Relaxed structures from a DFT study of interstitial Zn in AlP (F-43m)

They can include metastable forms and reference structures, such as a clean host or a free molecule. Learned potentials proposed many of the starting structures, and made any amorphous part.

A periodic cell (Al27P27Zn, charge +2), relaxed in r2SCAN:
55
Lattice="-8.2175 0 8.2175 0 8.2175 8.2175 -8.2175 8.2175 0" pbc="T T T"
Al -0.053 0.018 0.036
Al -2.689 2.655 0.054
Al -5.479 5.473 0.103
Al -2.708 0.017 2.69
Al -0.068 2.659 2.673
Al -2.763 5.462 2.745
Al -5.492 8.19 2.749
P -4.122 4.101 4.104
P -6.856 6.832 4.107
P -9.601 9.565 4.123
Al -5.492 0.106 5.469
Al -2.757 2.738 5.467
Al -10.863 5.471 5.481
Al -5.489 5.463 5.471
Al -0.122 5.475 5.459
Al -8.214 8.19 5.47
Al -2.767 8.191 5.473
Al -5.491 10.834 5.47
P -6.858 4.102 6.837
P -4.125 6.832 6.836
P -9.609 12.307 6.85
P -9.587 6.86 6.863
P -12.321 9.599 6.858
P -6.876 9.568 6.855
Al -5.496 2.74 8.201
Al -8.218 5.463 8.195
Al -2.763 5.467 8.199
Al -10.961 8.224 8.218
Al -5.489 8.191 8.194
Al -8.232 10.95 8.211
P -9.598 4.122 9.579
P -12.313 6.861 9.595
P -6.887 6.863 9.562
P -15.053 9.565 9.576
P -9.602 9.597 9.576
P -4.145 9.565 9.586
P -12.33 12.305 9.568
P -6.87 12.306 9.589
P -9.598 15.029 9.58
Al -5.503 5.472 10.836
Al -8.242 8.226 10.935
Al -10.968 10.948 10.946
Al -5.486 10.957 10.959
Al -8.217 13.682 10.963
P -9.615 6.865 12.293
P -12.324 9.567 12.304
P -6.881 9.598 12.297
P -15.101 12.302 12.295
P -9.592 12.305 12.308
P -12.343 15.064 12.318
Al -8.22 10.959 13.691
Zn -13.706 13.644 13.691
P -9.592 9.566 15.034
P -12.315 12.297 15.084
P -15.076 15.065 15.056

A periodic cell (Al27P27Zn), relaxed in r2SCAN:
55
Lattice="-8.2175 0 8.2175 0 8.2175 8.2175 -8.2175 8.2175 0" pbc="T T T"
Al -0.013 0.015 0.017
Al -2.753 2.751 0.024
Al -5.496 5.495 0.031
Al -8.216 5.496 2.748
Al -2.75 0.023 2.752
Al -5.489 2.751 2.757
Al -0.02 2.751 2.756
Al -2.752 5.496 2.755
Al -5.494 8.22 2.752
P -4.124 4.13 4.126
P -6.864 6.868 4.128
P -9.602 9.604 4.123
Al -5.493 0.021 5.498
Al -8.225 2.752 5.493
Al -2.756 2.751 5.492
Al -10.924 5.535 5.542
Al -5.494 5.497 5.496
Al -0.025 5.494 5.5
Al -8.242 8.228 5.48
Al -2.748 8.221 5.498
Al -5.566 10.889 5.574
P -6.864 4.128 6.866
P -9.58 6.881 6.88
P -4.127 6.87 6.867
P -12.341 9.604 6.863
P -6.91 9.557 6.909
P -9.605 12.342 6.858
Al -5.489 2.752 8.228
Al -8.229 5.477 8.234
Al -2.745 5.496 8.22
Al -10.982 8.228 8.22
Al -5.481 8.225 8.244
Al -8.233 10.983 8.233
P -9.598 4.131 9.601
P -12.333 6.87 9.6
P -6.877 6.875 9.591
P -15.076 9.606 9.606
P -9.554 9.555 9.557
P -4.125 9.601 9.601
P -12.317 12.334 9.573
P -6.857 12.34 9.607
P -9.598 15.083 9.601
Al -5.531 5.531 10.928
Al -10.893 10.889 10.897
Al -8.218 8.226 10.988
P -9.597 6.868 12.338
P -12.34 9.585 12.343
P -6.86 9.604 12.344
Zn -12.338 12.286 12.346
P -9.575 12.337 12.323
P -12.336 15.119 12.344
P -15.107 12.332 12.361
P -9.603 9.607 15.079
P -12.357 12.336 15.109
P -15.08 15.081 15.084

A periodic cell (Al27P27Zn, charge +1, net moment 1 μB), relaxed in r2SCAN:
55
Lattice="-8.2175 0 8.2175 0 8.2175 8.2175 -8.2175 8.2175 0" pbc="T T T"
Al -2.7 2.666 0.042
Al -0.075 0.03 0.059
Al -5.495 5.471 0.081
Al -2.682 0.03 2.67
Al -0.062 2.661 2.681
Al -2.759 5.463 2.741
Al -5.497 8.199 2.74
P -4.122 4.099 4.104
P -6.857 6.834 4.104
P -9.6 9.577 4.118
Al -5.493 0.039 5.467
Al -2.759 2.731 5.471
Al -10.881 5.471 5.465
Al -5.489 5.464 5.472
Al -0.097 5.472 5.472
Al -8.221 8.198 5.465
Al -2.759 8.199 5.477
Al -5.493 10.853 5.468
P -6.858 4.1 6.837
P -4.123 6.836 6.839
P -12.333 9.58 6.846
P -9.587 6.856 6.852
P -6.874 9.567 6.852
P -9.612 12.307 6.853
Al -5.491 2.732 8.2
Al -8.221 5.464 8.199
Al -2.757 5.468 8.206
Al -10.966 8.215 8.213
Al -5.486 8.2 8.202
Al -8.234 10.946 8.215
P -9.598 4.12 9.579
P -12.326 6.855 9.594
P -6.875 6.856 9.565
P -15.059 9.577 9.577
P -9.6 9.582 9.578
P -4.138 9.576 9.582
P -12.328 12.306 9.567
P -6.872 12.306 9.594
P -9.598 15.039 9.58
Al -5.491 5.471 10.866
Al -8.235 8.215 10.943
Al -10.964 10.945 10.944
Al -5.488 10.948 10.959
Al -8.224 13.686 10.956
P -9.613 6.857 12.304
P -12.327 9.567 12.306
P -6.87 9.583 12.308
P -15.103 12.298 12.293
P -9.587 12.305 12.306
P -12.313 15.073 12.291
Al -8.221 10.949 13.689
Zn -13.711 13.684 13.685
P -9.597 9.577 15.04
P -12.317 12.298 15.08
P -15.104 15.073 15.083

A periodic cell (Al27P27Zn, charge +1, net moment 1 μB), relaxed in r2SCAN with forces of up to 0.10 eV/Å left:
55
Lattice="-8.2175 0 8.2175 0 8.2175 8.2175 -8.2175 8.2175 0" pbc="T T T"
Al -2.744 2.73 0.022
Al -5.473 5.461 0.025
Al -8.232 8.222 0.029
Al -2.752 5.461 2.748
Al -8.234 10.942 2.749
Al -5.473 2.741 2.751
Al -8.219 5.479 2.762
Al -10.953 8.224 2.75
Al -5.485 8.214 2.762
P -4.12 4.112 4.131
P -6.854 6.851 4.129
P -9.593 9.587 4.134
Al -8.233 2.74 5.51
Al -2.746 2.742 5.474
Al -10.958 5.463 5.511
Al -5.488 5.481 5.497
Al -8.221 8.215 5.498
Al -2.752 8.223 5.508
Al -5.474 10.946 5.509
Al -13.61 8.297 5.592
Al -8.307 13.601 5.576
P -6.855 4.112 6.866
P -4.119 6.85 6.864
P -9.594 6.852 6.868
P -12.287 9.635 6.912
P -6.859 9.591 6.869
P -9.637 12.287 6.909
Al -5.506 2.744 8.238
Al -8.235 5.464 8.232
Al -2.745 5.501 8.235
Al -10.961 8.191 8.24
Al -5.474 8.227 8.228
Al -8.201 10.96 8.238
P -9.594 4.104 9.606
P -6.849 6.846 9.603
P -12.332 6.851 9.606
P -15.066 9.587 9.607
P -9.633 9.633 9.568
P -4.114 9.586 9.608
P -12.291 12.293 9.566
P -6.854 12.327 9.61
P -9.59 15.064 9.611
Al -8.307 8.292 10.888
Al -13.626 13.61 10.898
Al -10.962 10.961 11.001
P -9.594 6.843 12.348
P -12.332 9.588 12.343
P -6.851 9.587 12.349
P -15.075 12.326 12.347
P -9.589 12.33 12.347
P -12.333 15.065 12.345
Zn -6.853 6.855 12.361
P -9.594 9.585 15.088
P -12.33 12.32 15.089
P -15.074 15.061 15.085

A periodic cell (Al27P27Zn), relaxed in r2SCAN with forces of up to 0.20 eV/Å left:
55
Lattice="-8.2175 0 8.2175 0 8.2175 8.2175 -8.2175 8.2175 0" pbc="T T T"
Al -5.447 2.777 2.767
Al -8.185 5.501 2.768
Al -10.916 8.25 2.758
P -4.078 4.133 4.136
P -6.813 6.876 4.134
P -9.552 9.616 4.139
Al -8.19 2.778 5.515
Al -10.921 5.501 5.507
Al -5.445 5.5 5.504
Al -8.181 8.243 5.506
Al -10.927 10.982 5.492
Al -13.636 8.297 5.559
Al -8.247 13.68 5.561
P -6.808 4.132 6.88
P -9.552 6.876 6.878
P -4.074 6.866 6.873
P -12.26 9.621 6.886
P -6.811 9.614 6.876
P -9.569 12.308 6.899
Al -10.926 2.765 8.247
Al -8.178 5.497 8.24
Al -5.433 8.237 8.232
Al -13.665 10.963 8.223
Al -10.895 13.726 8.223
Al -13.671 5.507 8.253
Al -10.91 8.226 8.255
Al -16.415 8.25 8.264
Al -8.167 10.966 8.257
P -12.194 12.266 9.536
P -9.553 4.14 9.616
P -6.777 6.85 9.59
P -12.292 6.879 9.608
P -15.025 9.621 9.611
P -9.53 9.593 9.617
P -4.081 9.618 9.613
P -6.819 12.353 9.612
P -9.555 15.092 9.622
Al -13.536 13.579 10.847
Al -10.939 5.5 10.985
Al -13.66 8.244 10.982
Al -8.193 8.245 10.996
Al -10.879 10.947 10.999
Al -16.404 10.974 10.977
Zn -6.69 6.741 12.31
P -12.285 9.617 12.345
P -15.021 12.339 12.348
P -12.276 15.07 12.319
P -9.601 6.86 12.371
P -6.807 9.665 12.37
P -9.557 12.355 12.356
Al -10.94 8.239 13.729
Al -13.652 10.971 13.725
P -9.562 9.617 15.094
P -12.3 12.361 15.094
P -15.051 15.099 15.126

A periodic cell (Al64P64Zn, charge +2), relaxed in r2SCAN:
129
Lattice="-10.9567 0 10.9567 0 10.9567 10.9567 -10.9567 10.9567 0" pbc="T T T"
Al -2.737 2.734 0.007
Al -0.052 0.051 0.052
Al -5.42 5.419 0.06
Al -8.214 8.22 0.118
Al -2.739 0.003 2.74
Al -5.471 2.734 2.742
Al -0.006 2.734 2.738
Al -2.739 5.467 2.74
Al -8.212 5.476 2.758
Al -10.959 8.223 2.759
Al -5.474 8.214 2.759
Al -8.22 10.961 2.76
P -4.109 4.107 4.11
P -6.847 6.85 4.114
P -9.585 9.588 4.115
P -12.327 12.325 4.109
Al -5.427 0.051 5.426
Al -0.058 5.42 5.421
Al -2.741 2.734 5.473
Al -8.216 2.76 5.475
Al -10.954 5.483 5.481
Al -5.478 5.478 5.479
Al -13.678 8.223 5.476
Al -8.216 8.217 5.486
Al -2.759 8.215 5.474
Al -10.957 10.955 5.479
Al -5.481 10.957 5.481
Al -8.223 13.678 5.476
P -6.849 4.116 6.848
P -9.588 6.85 6.848
P -4.114 6.85 6.847
P -6.848 9.591 6.847
P -9.588 12.321 6.848
P -12.321 9.587 6.851
P -15.066 12.328 6.86
P -12.332 15.061 6.856
Al -8.219 0.119 8.217
Al -10.961 2.761 8.22
Al -5.476 2.76 8.215
Al -13.679 5.476 8.224
Al -8.218 5.485 8.218
Al -2.757 5.477 8.212
Al -16.319 8.22 8.222
Al -10.95 8.217 8.219
Al -5.486 8.218 8.216
Al -0.117 8.222 8.213
Al -13.676 10.961 8.215
Al -8.218 10.95 8.218
Al -2.76 10.962 8.22
Al -10.96 13.677 8.213
Al -5.476 13.678 8.223
Al -8.218 16.319 8.218
P -9.588 4.116 9.587
P -12.322 6.85 9.589
P -6.849 6.85 9.587
P -15.044 9.605 9.605
P -9.589 9.59 9.588
P -4.115 9.588 9.584
P -17.789 12.349 9.604
P -12.328 12.332 9.592
P -6.848 12.322 9.587
P -9.602 15.046 9.601
P -15.064 15.069 9.59
P -12.347 17.794 9.599
Al -8.22 8.218 10.949
Al -8.221 2.76 10.96
Al -10.958 5.478 10.957
Al -5.482 5.483 10.954
Al -13.677 8.214 10.962
Al -2.759 8.223 10.959
Al -16.428 10.966 10.965
Al -10.955 10.957 10.954
Al -5.479 10.955 10.956
Al -13.696 13.701 10.959
Al -8.213 13.678 10.96
Al -10.96 16.434 10.96
P -12.327 4.106 12.327
P -15.061 6.858 12.332
P -9.59 6.85 12.321
P -17.788 9.606 12.349
P -12.329 9.596 12.327
P -6.851 9.588 12.32
P -20.532 12.328 12.327
P -15.066 12.332 12.327
P -9.594 12.332 12.326
P -4.109 12.324 12.327
P -17.802 15.069 12.328
P -12.325 15.073 12.323
P -6.856 15.06 12.332
P -15.066 17.803 12.327
P -9.6 17.793 12.347
P -12.329 20.535 12.329
Al -8.224 5.477 13.678
Al -10.962 8.215 13.675
Al -5.477 8.222 13.677
Al -13.697 10.963 13.696
Al -8.216 10.962 13.675
Al -16.433 13.701 13.697
Al -10.961 13.701 13.695
Al -13.697 16.435 13.696
P -9.606 9.607 15.042
P -17.793 17.793 15.045
P -12.331 6.859 15.061
P -15.065 9.595 15.064
P -17.8 12.332 15.065
P -12.328 12.332 15.065
P -6.861 12.328 15.065
P -20.537 15.061 15.061
P -15.069 15.073 15.068
P -9.592 15.069 15.063
P -12.328 17.803 15.065
P -15.064 20.534 15.063
Al -8.223 8.222 16.317
Al -10.966 10.966 16.426
Al -13.698 13.701 16.432
Al -16.432 16.434 16.432
P -12.349 9.606 17.786
P -15.066 12.332 17.799
P -9.605 12.35 17.787
P -17.791 15.047 17.791
P -12.329 15.069 17.8
P -20.557 17.798 17.792
P -15.046 17.793 17.792
P -17.802 20.554 17.8
Zn -19.173 19.157 19.176
P -12.327 12.328 20.531
P -15.061 15.06 20.537
P -20.548 20.554 20.548
P -17.791 17.796 20.558

A periodic cell (Al64P64Zn), relaxed in r2SCAN:
129
Lattice="-10.9567 0 10.9567 0 10.9567 10.9567 -10.9567 10.9567 0" pbc="T T T"
Al 0.001 -0.001 0
Al -2.74 2.74 -0.001
Al -5.479 5.47 0.017
Al -8.225 8.215 0.019
Al -2.737 0 2.739
Al -2.74 5.474 2.741
Al -5.48 8.215 2.739
Al -8.216 10.956 2.738
P -4.108 4.103 4.11
P -6.849 6.845 4.108
P -9.592 9.586 4.104
P -12.322 12.326 4.107
Al -5.473 0.015 5.476
Al -5.477 5.475 5.479
Al -0.016 5.469 5.481
Al -13.678 8.216 5.471
Al -8.219 8.216 5.476
Al -2.736 8.214 5.481
Al -10.957 10.956 5.479
Al -5.478 10.956 5.479
Al -13.69 13.689 5.479
Al -8.221 13.676 5.476
P -6.847 4.104 6.848
P -9.587 6.845 6.846
P -4.106 6.845 6.85
P -12.325 9.588 6.847
P -6.847 9.586 6.848
P -15.058 12.327 6.848
P -9.592 12.324 6.853
P -12.328 15.055 6.853
Al -8.22 0.017 8.222
Al -13.676 5.47 8.217
Al -8.217 5.474 8.218
Al -10.957 8.215 8.215
Al -5.474 8.216 8.22
Al -0.016 8.213 8.227
Al -13.683 10.965 8.211
Al -8.217 10.955 8.218
Al -2.737 10.955 8.218
Al -16.435 13.688 8.217
Al -10.978 13.671 8.218
Al -5.475 13.677 8.221
Al -13.692 16.431 8.221
Al -16.38 8.276 8.271
Al -8.298 16.358 8.3
P -9.586 4.103 9.588
P -6.845 6.845 9.588
P -12.325 6.85 9.591
P -15.029 9.623 9.621
P -9.587 9.585 9.588
P -4.102 9.585 9.593
P -17.802 12.326 9.594
P -12.331 12.317 9.593
P -6.852 12.325 9.593
P -9.64 15.013 9.638
P -15.066 15.061 9.587
P -12.327 17.799 9.596
Al -10.954 5.475 10.956
Al -13.685 8.212 10.967
Al -8.214 8.215 10.957
Al -16.438 10.964 10.968
Al -10.957 10.951 10.959
Al -5.477 10.955 10.958
Al -19.173 13.689 10.961
Al -13.696 13.689 10.956
Al -8.218 13.673 10.977
Al -16.431 16.432 10.96
Al -10.977 16.432 10.979
Al -13.687 19.169 10.963
P -12.325 4.111 12.326
P -15.062 6.849 12.326
P -9.589 6.85 12.325
P -17.804 9.588 12.326
P -12.325 9.583 12.328
P -6.846 9.587 12.327
P -20.545 12.325 12.329
P -15.059 12.316 12.322
P -9.59 12.316 12.332
P -4.107 12.326 12.324
P -12.325 15.05 12.326
P -17.798 15.054 12.323
P -6.853 15.056 12.328
P -15.056 17.801 12.325
P -9.594 17.799 12.328
P -12.325 20.549 12.326
Al -8.215 5.468 13.676
Al -10.965 8.211 13.687
Al -5.469 8.214 13.679
Al -13.694 10.95 13.696
Al -8.21 10.963 13.686
Al -21.911 13.697 13.698
Al -16.432 13.671 13.675
Al -10.955 13.689 13.697
Al -5.477 13.69 13.693
Al -13.673 16.433 13.674
Al -8.22 16.431 13.694
Al -10.962 19.169 13.69
P -9.619 9.619 15.033
P -15.012 15.013 15.013
P -17.798 17.797 15.034
P -12.325 6.848 15.063
P -15.065 9.584 15.067
P -17.8 12.327 15.06
P -12.319 12.315 15.061
P -6.847 12.325 15.06
P -20.538 15.07 15.07
P -9.586 15.061 15.067
P -12.326 17.801 15.058
P -15.066 20.542 15.066
Al -8.266 8.273 16.383
Al -10.966 10.963 16.441
Al -13.673 13.671 16.434
Al -8.216 13.688 16.436
Al -16.352 16.359 16.352
Al -10.96 16.433 16.432
P -12.324 9.587 17.806
P -15.059 12.326 17.801
P -9.592 12.326 17.803
P -17.804 15.045 17.803
P -12.323 15.055 17.799
P -20.572 17.799 17.812
Zn -17.802 17.758 17.807
P -15.035 17.799 17.799
P -17.804 20.583 17.806
Al -10.959 13.69 19.175
P -12.328 12.326 20.546
P -15.069 15.07 20.539
P -20.541 20.541 20.542
P -17.81 17.801 20.573

A periodic cell (Al64P64Zn, charge +1, net moment 1 μB), relaxed in r2SCAN:
129
Lattice="-10.9567 0 10.9567 0 10.9567 10.9567 -10.9567 10.9567 0" pbc="T T T"
Al -2.74 2.741 0.005
Al -5.432 5.426 0.046
Al -0.067 0.05 0.071
Al -8.224 8.22 0.096
Al -2.74 0.004 2.738
Al -5.473 2.741 2.738
Al -0.006 2.741 2.739
Al -2.74 5.471 2.738
Al -8.226 10.962 2.749
Al -8.217 5.475 2.753
Al -10.965 8.222 2.752
Al -5.478 8.215 2.751
P -4.11 4.112 4.109
P -6.849 6.849 4.111
P -9.589 9.588 4.111
P -12.327 12.328 4.108
Al -5.406 0.051 5.411
Al -0.049 5.419 5.43
Al -8.212 2.745 5.476
Al -2.74 2.741 5.473
Al -10.955 5.478 5.48
Al -5.48 5.478 5.48
Al -13.683 8.222 5.469
Al -8.219 8.219 5.481
Al -2.751 8.214 5.478
Al -10.958 10.957 5.477
Al -5.481 10.954 5.48
Al -8.222 13.683 5.472
P -6.848 4.11 6.848
P -9.588 6.849 6.848
P -4.112 6.848 6.848
P -12.325 9.588 6.845
P -6.849 9.588 6.849
P -15.057 12.337 6.849
P -9.588 12.326 6.847
P -12.335 15.061 6.855
Al -8.218 0.068 8.217
Al -10.959 2.745 8.223
Al -5.476 2.746 8.212
Al -13.682 5.475 8.218
Al -8.218 5.48 8.217
Al -2.753 5.475 8.215
Al -16.337 8.221 8.21
Al -10.955 8.218 8.216
Al -5.481 8.218 8.219
Al -0.093 8.219 8.223
Al -13.685 10.962 8.209
Al -8.218 10.955 8.217
Al -2.749 10.961 8.225
Al -10.963 13.682 8.213
Al -5.474 13.682 8.22
Al -8.22 16.33 8.216
P -9.587 4.11 9.587
P -12.324 6.848 9.586
P -6.848 6.849 9.586
P -15.051 9.605 9.599
P -9.587 9.588 9.586
P -4.111 9.589 9.589
P -17.796 12.336 9.596
P -12.327 12.325 9.587
P -6.848 12.327 9.587
P -9.604 15.048 9.602
P -15.069 15.065 9.584
P -12.344 17.793 9.603
Al -8.223 2.746 10.959
Al -10.955 5.478 10.955
Al -5.48 5.477 10.955
Al -13.684 8.215 10.957
Al -8.217 8.218 10.953
Al -2.753 8.222 10.965
Al -16.428 10.969 10.964
Al -10.955 10.954 10.954
Al -5.478 10.957 10.957
Al -13.698 13.696 10.952
Al -8.216 13.682 10.962
Al -10.969 16.427 10.968
P -12.326 4.112 12.324
P -9.587 6.848 12.322
P -15.062 6.858 12.329
P -17.793 9.604 12.341
P -12.325 9.587 12.325
P -6.846 9.588 12.323
P -20.542 12.337 12.335
P -15.06 12.332 12.331
P -9.588 12.324 12.327
P -4.11 12.329 12.325
P -17.808 15.066 12.323
P -12.334 15.06 12.333
P -6.858 15.063 12.331
P -15.069 17.804 12.323
P -9.605 17.793 12.344
P -12.341 20.54 12.34
Al -8.22 5.475 13.682
Al -10.957 8.214 13.684
Al -5.47 8.222 13.682
Al -13.696 10.953 13.695
Al -8.21 10.96 13.686
Al -16.44 13.696 13.694
Al -10.953 13.696 13.696
Al -13.697 16.441 13.695
P -17.789 17.794 15.048
P -12.331 6.856 15.061
P -15.066 9.587 15.066
P -9.6 9.603 15.051
P -17.805 12.325 15.065
P -12.332 12.332 15.06
P -6.849 12.335 15.057
P -20.536 15.062 15.057
P -15.059 15.06 15.058
P -9.585 15.065 15.069
P -12.324 17.804 15.067
P -15.052 20.54 15.05
Al -8.213 8.219 16.343
Al -10.964 10.968 16.428
Al -13.695 13.696 16.439
Al -16.424 16.427 16.422
P -12.341 9.604 17.792
P -15.065 12.324 17.804
P -9.598 12.335 17.794
P -17.79 15.049 17.788
P -12.323 15.064 17.806
P -20.562 17.782 17.788
P -15.047 17.793 17.786
P -17.768 20.567 17.771
Zn -19.178 19.187 19.17
P -12.334 12.335 20.543
P -15.061 15.063 20.534
P -17.791 17.788 20.557
P -20.578 20.566 20.58

A periodic cell (Al27P27Zn, charge +2), relaxed in HSE06:
55
Lattice="-8.2175 0 8.2175 0 8.2175 8.2175 -8.2175 8.2175 0" pbc="T T T"
Al -0.053 0.018 0.036
Al -2.689 2.655 0.054
Al -5.479 5.473 0.103
Al -2.708 0.017 2.69
Al -0.068 2.659 2.673
Al -2.763 5.462 2.745
Al -5.492 8.19 2.749
P -4.122 4.101 4.104
P -6.856 6.832 4.107
P -9.601 9.565 4.123
Al -5.492 0.106 5.469
Al -2.757 2.738 5.467
Al -10.863 5.471 5.481
Al -5.489 5.463 5.471
Al -0.122 5.475 5.459
Al -8.214 8.19 5.47
Al -2.767 8.191 5.473
Al -5.491 10.834 5.47
P -6.858 4.102 6.837
P -4.125 6.832 6.836
P -9.609 12.307 6.85
P -9.587 6.86 6.863
P -12.321 9.599 6.858
P -6.876 9.568 6.855
Al -5.496 2.74 8.201
Al -8.218 5.463 8.195
Al -2.763 5.467 8.199
Al -10.961 8.224 8.218
Al -5.489 8.191 8.194
Al -8.232 10.95 8.211
P -9.598 4.122 9.579
P -12.313 6.861 9.595
P -6.887 6.863 9.562
P -15.053 9.565 9.576
P -9.602 9.597 9.576
P -4.145 9.565 9.586
P -12.33 12.305 9.568
P -6.87 12.306 9.589
P -9.598 15.029 9.58
Al -5.503 5.472 10.836
Al -8.242 8.226 10.935
Al -10.968 10.948 10.946
Al -5.486 10.957 10.959
Al -8.217 13.682 10.963
P -9.615 6.865 12.293
P -12.324 9.567 12.304
P -6.881 9.598 12.297
P -15.101 12.302 12.295
P -9.592 12.305 12.308
P -12.343 15.064 12.318
Al -8.22 10.959 13.691
Zn -13.706 13.644 13.691
P -9.592 9.566 15.034
P -12.315 12.297 15.084
P -15.076 15.065 15.056

A periodic cell (Al27P27Zn), relaxed in HSE06:
55
Lattice="-8.2175 0 8.2175 0 8.2175 8.2175 -8.2175 8.2175 0" pbc="T T T"
Al -0.011 0.01 0.017
Al -2.757 2.754 0.012
Al -5.499 5.497 0.031
Al -8.216 5.497 2.75
Al -2.753 0.018 2.755
Al -5.489 2.749 2.759
Al -0.013 2.756 2.761
Al -2.749 5.493 2.755
Al -5.495 8.224 2.75
P -4.121 4.127 4.122
P -6.858 6.866 4.127
P -9.605 9.609 4.114
Al -5.491 0.02 5.495
Al -8.231 2.756 5.491
Al -2.756 2.751 5.491
Al -5.491 5.49 5.494
Al -0.027 5.494 5.5
Al -8.244 8.23 5.469
Al -2.751 8.228 5.499
Al -10.912 5.544 5.553
Al -5.576 10.874 5.585
P -6.864 4.124 6.866
P -9.568 6.897 6.894
P -4.126 6.868 6.862
P -6.926 9.54 6.925
P -12.346 9.607 6.862
P -9.61 12.345 6.855
Al -5.487 2.754 8.232
Al -8.232 5.469 8.236
Al -2.748 5.496 8.22
Al -10.991 8.229 8.223
Al -5.469 8.228 8.246
Al -8.232 10.993 8.232
P -9.536 9.543 9.541
P -9.601 4.119 9.601
P -12.336 6.866 9.605
P -6.888 6.89 9.577
P -15.078 9.609 9.604
P -4.114 9.608 9.604
P -12.314 12.334 9.58
P -6.854 12.343 9.611
P -9.601 15.081 9.603
Al -5.541 5.54 10.919
Al -10.882 10.876 10.885
Al -8.219 8.226 10.996
P -9.603 6.868 12.344
P -12.341 9.588 12.34
P -6.862 9.606 12.35
Zn -12.337 12.283 12.347
P -9.581 12.338 12.318
P -12.336 15.109 12.346
P -15.098 12.334 12.37
P -9.599 9.607 15.081
P -12.365 12.341 15.102
P -15.078 15.081 15.079

A periodic cell (Al27P27Zn, charge +1, net moment 1 μB), relaxed in HSE06:
55
Lattice="-8.2175 0 8.2175 0 8.2175 8.2175 -8.2175 8.2175 0" pbc="T T T"
Al -2.703 2.672 0.041
Al -0.078 0.033 0.064
Al -5.5 5.473 0.086
Al -2.677 0.032 2.667
Al -0.06 2.665 2.684
Al -2.761 5.461 2.742
Al -5.497 8.198 2.74
P -4.125 4.098 4.105
P -6.858 6.834 4.104
P -9.598 9.579 4.117
Al -5.493 0.041 5.468
Al -2.759 2.729 5.469
Al -10.874 5.473 5.461
Al -5.49 5.465 5.472
Al -0.102 5.472 5.476
Al -8.222 8.199 5.463
Al -2.758 8.198 5.478
Al -5.493 10.849 5.469
P -6.857 4.098 6.836
P -4.122 6.835 6.839
P -12.332 9.581 6.846
P -9.585 6.854 6.852
P -6.873 9.566 6.853
P -9.614 12.305 6.853
Al -5.492 2.729 8.201
Al -8.22 5.462 8.2
Al -2.754 5.47 8.207
Al -10.966 8.212 8.212
Al -5.484 8.198 8.204
Al -8.235 10.944 8.215
P -9.598 4.121 9.58
P -12.326 6.854 9.593
P -6.875 6.854 9.566
P -15.06 9.579 9.579
P -9.6 9.579 9.579
P -4.136 9.577 9.581
P -12.327 12.305 9.565
P -6.874 12.304 9.595
P -9.598 15.041 9.58
Al -5.486 5.473 10.86
Al -8.233 8.213 10.946
Al -10.964 10.945 10.943
Al -5.488 10.946 10.957
Al -8.225 13.688 10.954
P -9.613 6.854 12.304
P -12.326 9.566 12.306
P -6.869 9.582 12.31
P -15.102 12.299 12.294
P -9.584 12.304 12.305
P -12.308 15.08 12.287
Al -8.222 10.947 13.69
Zn -13.712 13.697 13.683
P -9.599 9.578 15.043
P -12.317 12.302 15.08
P -15.109 15.079 15.088

A periodic cell (Al27P27Zn, charge +2), relaxed in DD-RSH-CAM:
55
Lattice="-8.2175 0 8.2175 0 8.2175 8.2175 -8.2175 8.2175 0" pbc="T T T"
Al -0.057 0.023 0.039
Al -2.692 2.659 0.052
Al -5.481 5.469 0.111
Al -2.705 0.023 2.687
Al -0.067 2.66 2.677
Al -2.762 5.459 2.741
Al -5.495 8.193 2.746
P -4.122 4.102 4.102
P -6.854 6.831 4.106
P -9.604 9.57 4.12
Al -5.493 0.108 5.468
Al -2.76 2.738 5.465
Al -10.852 5.469 5.48
Al -5.489 5.461 5.473
Al -0.129 5.472 5.46
Al -8.216 8.192 5.465
Al -2.765 8.193 5.475
Al -5.491 10.828 5.471
P -6.859 4.101 6.838
P -4.124 6.834 6.836
P -9.612 12.306 6.849
P -9.582 6.861 6.862
P -12.322 9.597 6.856
P -6.877 9.565 6.856
Al -5.495 2.737 8.2
Al -8.221 5.459 8.197
Al -2.762 5.468 8.198
Al -10.962 8.22 8.218
Al -5.486 8.193 8.195
Al -8.233 10.948 8.213
P -9.598 4.114 9.581
P -12.317 6.861 9.598
P -6.886 6.862 9.558
P -15.059 9.57 9.576
P -9.6 9.592 9.578
P -4.138 9.568 9.583
P -12.33 12.307 9.565
P -6.871 12.305 9.594
P -9.6 15.035 9.579
Al -5.503 5.473 10.83
Al -8.239 8.221 10.939
Al -10.967 10.947 10.944
Al -5.482 10.956 10.957
Al -8.219 13.686 10.961
P -9.619 6.861 12.294
P -12.323 9.566 12.303
P -6.88 9.601 12.298
P -15.102 12.299 12.293
P -9.587 12.304 12.307
P -12.334 15.069 12.311
Al -8.222 10.955 13.695
Zn -13.706 13.653 13.691
P -9.596 9.568 15.042
P -12.311 12.295 15.085
P -15.084 15.069 15.064

A periodic cell (Al27P27Zn), relaxed in DD-RSH-CAM:
55
Lattice="-8.2175 0 8.2175 0 8.2175 8.2175 -8.2175 8.2175 0" pbc="T T T"
Al -0.011 0.008 0.017
Al -2.758 2.755 0.011
Al -5.498 5.497 0.031
Al -2.754 0.017 2.756
Al -5.489 2.748 2.76
Al -0.011 2.757 2.761
Al -8.216 5.496 2.75
Al -2.75 5.492 2.756
Al -5.494 8.224 2.751
P -4.121 4.127 4.122
P -6.858 6.867 4.126
P -9.606 9.61 4.112
Al -5.49 0.018 5.494
Al -2.757 2.75 5.49
Al -8.232 2.756 5.49
Al -5.49 5.49 5.493
Al -0.026 5.494 5.5
Al -8.245 8.231 5.466
Al -2.751 8.228 5.499
Al -10.904 5.55 5.561
Al -5.583 10.865 5.593
P -6.863 4.123 6.865
P -9.562 6.903 6.9
P -4.126 6.868 6.862
P -6.932 9.535 6.931
P -12.348 9.608 6.862
P -9.611 12.346 6.854
Al -5.486 2.755 8.234
Al -8.232 5.465 8.236
Al -2.748 5.496 8.22
Al -10.993 8.23 8.223
Al -5.466 8.229 8.246
Al -8.232 10.996 8.232
P -9.53 9.538 9.535
P -9.602 4.119 9.601
P -12.336 6.866 9.605
P -6.894 6.895 9.572
P -15.078 9.609 9.605
P -4.113 9.609 9.604
P -12.313 12.335 9.585
P -6.853 12.344 9.612
P -9.601 15.081 9.604
Al -5.549 5.547 10.911
Al -10.875 10.867 10.878
Al -8.219 8.227 10.999
P -9.603 6.868 12.344
P -12.341 9.593 12.34
Zn -12.337 12.283 12.347
P -9.586 12.339 12.317
P -12.336 15.104 12.346
P -6.862 9.607 12.352
P -15.093 12.334 12.371
P -9.599 9.606 15.08
P -12.366 12.341 15.096
P -15.077 15.081 15.078
